Tetragonal Tl3NbO4 from first principles

Tl3NbO4 was built from Rb3NbO4 (I-42m) by replacing Rb by Tl.

We optimised the atoms and lattice with plane-wave HSE06 in VASP, keeping the symmetry. We then ran mBJ (VASP) on the result. For comparison we relaxed it with r2SCAN (VASP) and the machine-learned potential SevenNet-l3i5.

Computing times, on virtual CPUs of a shared Intel Xeon server
Method | k-points | One run
HSE06 (VASP) | 2×2×2 | 5.8 min on 2 CPUs
r2SCAN (VASP) | 6×6×6 | 4.8 min on 2 CPUs
mBJ (VASP) | 6×6×6 | 20 min on 1 CPU
DD-r2SCANH (VASP) | 3×3×3 | 5.2 min on 12 CPUs
SevenNet-l3i5 | n/a | under 1 s on 1 CPU
One run is the wall time to compute the 8-atom cell from scratch, at fixed geometry with those k-points, plus any analysis of its bands, orbitals and charges, which differs between methods. One run of DD-r2SCANH (VASP) leaves out the run for its permittivity. Semilocal runs correct the energies, forces and stresses of HSE06 (VASP) for a coarse k-mesh, and a single run's time leaves them out.

A machine-learned potential finds that this structure, once disturbed, distorts and gains at least 48 meV per atom. Spin-orbit coupling is left out of the properties listed below, though the crystal holds Tl. The HSE06 k-mesh is coarse, which can put its gap about 0.1 eV off.

The crystal is tetragonal (I-42m). Its primitive cell in extended XYZ format, in Å:
8
Lattice="5.5679 -2.8821 -2.8821 5.5679 2.8821 2.8821 -5.5679 -2.8821 2.8821" pbc="T T T"
O 4.499 1.066 1.066
O 1.069 -1.816 1.816
O 4.499 -1.066 -1.066
O 6.637 -1.066 1.066
Tl 0 0 0
Tl 2.784 0 2.882
Tl 2.784 -2.882 0
Nb 5.568 0 0

Nb has 4 O at 1.85 Å; Tl has 4 O at 2.72 to 2.78 Å.

Property | HSE06 | r2SCAN | SevenNet-l3i5 | mBJ
Band gap (eV) | 2.45 | 1.84 | n/a | 2.55
Formation energy (eV/atom) | −1.562 | −1.671 | −1.490 | n/a
Volume per atom (Å³) | 23.13 | 22.59 | 23.80 | n/a
Harmonic-mean electron mass (m_e) | n/a | 0.829 | n/a | 0.890
Harmonic-mean hole mass (m_e) | n/a | 0.94 | n/a | 1.07
Highest TO phonon at Γ (cm⁻¹) | n/a | n/a | 726 | n/a

In HSE06 the gap is indirect; the valence edge is mainly O p and Tl s.

At 0 K, HSE06 finds a vibration that is very soft or unstable.